Relaxed structures: TaSi2C2Sn

The amount of N in TaSi2C2Sn was varied, by putting it in place of one C atom (next to 4 Si) in cells of 30 and 12 atoms. In each cell the atoms and the lattice relaxed.

N substituting for C (next to 4 Si) in TaSi2C2Sn (Imm2), 10% N, relaxed in PBEsol:
30
Lattice="-3.0494 -5.9845 0 6.0901 -2.9878 0 1.5203 -4.4862 9.4765" pbc="T T T"
C 3.027 -8.968 0.62
C 0.011 -5.987 0.62
C 3.024 -5.983 0.618
C -0.002 -2.991 0.613
C 3.063 -2.988 0.618
Si -0.011 -7.481 1.667
Si 3.048 -7.474 1.667
Si -0.013 -4.486 1.68
Si 3.043 -4.485 1.68
Si 0.009 -1.496 1.68
C -1.503 -7.489 2.791
N 1.519 -7.478 2.772
C 4.54 -7.467 2.791
C 1.515 -4.514 2.786
C 4.572 -4.456 2.786
Si 1.522 -8.967 3.937
Si 4.564 -8.971 3.919
Si 1.516 -5.988 3.937
Si 4.566 -5.96 3.922
Si 1.521 -3.01 3.922
Ta -0.003 -8.968 6.107
Ta 3.05 -8.952 6.107
Ta -0.013 -6.003 6.107
Ta 3.04 -5.987 6.107
Ta 6.088 -5.979 6.106
Sn -0.006 -10.47 8.587
Sn 3.037 -10.464 8.566
Sn -0.007 -7.486 8.587
Sn 3.044 -7.469 8.587
Sn 6.09 -7.479 8.566

N substituting for C (next to 4 Si) in TaSi2C2Sn (Imm2), 25% N, relaxed in PBEsol:
12
Lattice="-3.0499 2.9874 0 -3.0405 -2.9777 0 -1.5203 -1.4889 9.4126" pbc="T T T"
C -3.041 -2.978 0.622
C -3.045 0.005 0.623
Si -3.032 -1.487 1.651
Si -3.058 1.497 1.651
N -4.565 -1.484 2.75
C -1.52 -1.489 2.765
Si -4.565 0.008 3.922
Si -1.525 0.001 3.922
Ta -3.04 -2.978 6.056
Ta -3.045 0.005 6.063
Sn -6.088 -1.475 8.519
Sn -3.043 -1.493 8.519
